Relaxed structures: Ag2AsSe3

Films of Ag2AsSe3 with (010) faces were cut to different thicknesses. Each has the bulk's composition, and bare surfaces. Indices refer to the conventional cell of the ordered crystal (Imm2). The in-plane lattice was held at the bulk's, and all atoms relaxed.

Ag2AsSe3 (Imm2), relaxed in PBEsol:
{"group": "Imm2", "cell": {"a": 4.559, "b": 11.975, "c": 5.48}, "sites": [["Ag", "4d", 0, 0.3402, 0.9961], ["As", "2a", 0, 0, 0.013], ["Se", "2b", 0, 0.5, 0.3216], ["Se", "4d", 0, 0.1601, 0.27]]}

Ag2AsSe3 (Imm2), relaxed in r2SCAN+D4:
{"group": "Imm2", "cell": {"a": 4.588, "b": 11.998, "c": 5.547}, "sites": [["Ag", "4d", 0, 0.3417, 0.9946], ["As", "2a", 0, 0, 0.0147], ["Se", "2b", 0, 0.5, 0.329], ["Se", "4d", 0, 0.1585, 0.2669]]}

The (010) surface of Ag2AsSe3 (Imm2), 6.0 Å film, relaxed in r2SCAN:
6
Lattice="4.5927 0 0 0 5.6106 0 0 0 16.8352" pbc="T T F"
Se 2.296 1.305 6.419
Ag 0 0.179 6.91
As 2.296 2.549 8.418
Se 0 3.646 8.418
Ag 0 0.179 9.925
Se 2.296 1.305 10.416

The (010) surface of Ag2AsSe3 (Imm2), 6.0 Å film, relaxed in PBEsol:
6
Lattice="4.5593 0 0 0 5.48 0 0 0 16.8352" pbc="T T F"
Se 2.28 1.25 6.403
Ag 0 0.194 6.915
As 2.28 2.484 8.418
Se 0 3.578 8.418
Ag 0 0.194 9.92
Se 2.28 1.25 10.432

The (010) surface of Ag2AsSe3 (Imm2), 6.0 Å film, relaxed in r2SCAN+D4:
6
Lattice="4.5879 0 0 0 5.5477 0 0 0 16.8352" pbc="T T F"
Se 2.294 1.293 6.412
Ag 0 0.176 6.9
As 2.294 2.521 8.418
Se 0 3.604 8.418
Ag 0 0.176 9.935
Se 2.294 1.293 10.423

The (010) surface of Ag2AsSe3 (Imm2), 12.0 Å film, relaxed in r2SCAN:
12
Lattice="4.5927 0 0 0 5.6106 0 0 0 22.8225" pbc="T T F"
Se 2.296 1.341 6.419
Ag 0 0.284 7.055
As 2.296 2.631 8.367
Se 0 3.694 8.424
Se 2.296 1.245 10.302
Ag 0 5.579 10.327
Ag 2.296 2.774 12.496
Se 0 4.051 12.52
Se 2.296 0.889 14.399
As 0 5.436 14.456
Ag 2.296 3.09 15.768
Se 0 4.146 16.404

The (010) surface of Ag2AsSe3 (Imm2), 12.0 Å film, relaxed in PBEsol:
12
Lattice="4.5593 0 0 0 5.48 0 0 0 22.8225" pbc="T T F"
Se 2.28 1.262 6.49
Ag 0 0.333 7.176
As 2.28 2.604 8.421
Se 0 3.6 8.449
Ag 0 5.448 10.32
Se 2.28 1.184 10.366
Ag 2.28 2.708 12.502
Se 0 3.924 12.456
Se 2.28 0.86 14.373
As 0 5.344 14.402
Ag 2.28 3.073 15.647
Se 0 4.002 16.332

The (010) surface of Ag2AsSe3 (Imm2), 12.0 Å film, relaxed in r2SCAN+D4:
12
Lattice="4.5879 0 0 0 5.5477 0 0 0 22.8225" pbc="T T F"
Se 2.294 1.328 6.424
Ag 0 0.285 7.069
As 2.294 2.61 8.376
Se 0 3.649 8.448
Se 2.294 1.215 10.304
Ag 0 5.523 10.349
Ag 2.294 2.749 12.473
Se 0 3.989 12.518
Se 2.294 0.875 14.374
As 0 5.383 14.447
Ag 2.294 3.059 15.754
Se 0 4.102 16.398

The (010) surface of Ag2AsSe3 (Imm2), 18.0 Å film, relaxed in r2SCAN:
18
Lattice="4.5927 0 0 0 5.6106 0 0 0 28.8099" pbc="T T F"
Se 2.296 1.356 6.388
Ag 0 0.3 7.023
As 2.296 2.645 8.336
Se 0 3.708 8.39
Se 2.296 1.261 10.274
Ag 0 5.597 10.281
Ag 2.296 2.789 12.463
Se 0 4.09 12.498
Se 2.296 0.957 14.405
As 0 5.485 14.405
Ag 2.296 2.789 16.347
Se 0 4.09 16.312
Se 2.296 1.261 18.536
Ag 0 5.597 18.529
Se 0 3.708 20.42
As 2.296 2.645 20.473
Ag 0 0.3 21.787
Se 2.296 1.356 22.422

The (010) surface of Ag2AsSe3 (Imm2), 18.0 Å film, relaxed in PBEsol:
18
Lattice="4.5593 0 0 0 5.48 0 0 0 28.8099" pbc="T T F"
Se 2.28 1.27 6.49
Ag 0 0.335 7.172
As 2.28 2.605 8.425
Se 0 3.607 8.455
Ag 0 5.457 10.316
Se 2.28 1.192 10.372
Ag 2.28 2.747 12.477
Se 0 3.981 12.495
Se 2.28 0.97 14.405
As 0 5.413 14.405
Ag 2.28 2.747 16.333
Se 0 3.981 16.315
Se 2.28 1.192 18.438
Ag 0 5.457 18.494
As 2.28 2.605 20.385
Se 0 3.607 20.355
Ag 0 0.335 21.638
Se 2.28 1.27 22.32

The (010) surface of Ag2AsSe3 (Imm2), 18.0 Å film, relaxed in r2SCAN+D4:
18
Lattice="4.5879 0 0 0 5.5477 0 0 0 28.8099" pbc="T T F"
Se 2.294 1.345 6.411
Ag 0 0.302 7.054
As 2.294 2.625 8.364
Se 0 3.664 8.429
Se 2.294 1.234 10.295
Ag 0 5.542 10.32
Ag 2.294 2.761 12.468
Se 0 4.028 12.507
Se 2.294 0.938 14.405
As 0 5.433 14.405
Ag 2.294 2.761 16.342
Se 0 4.028 16.302
Se 2.294 1.234 18.515
Ag 0 5.542 18.49
As 2.294 2.625 20.446
Se 0 3.664 20.381
Ag 0 0.302 21.756
Se 2.294 1.345 22.399
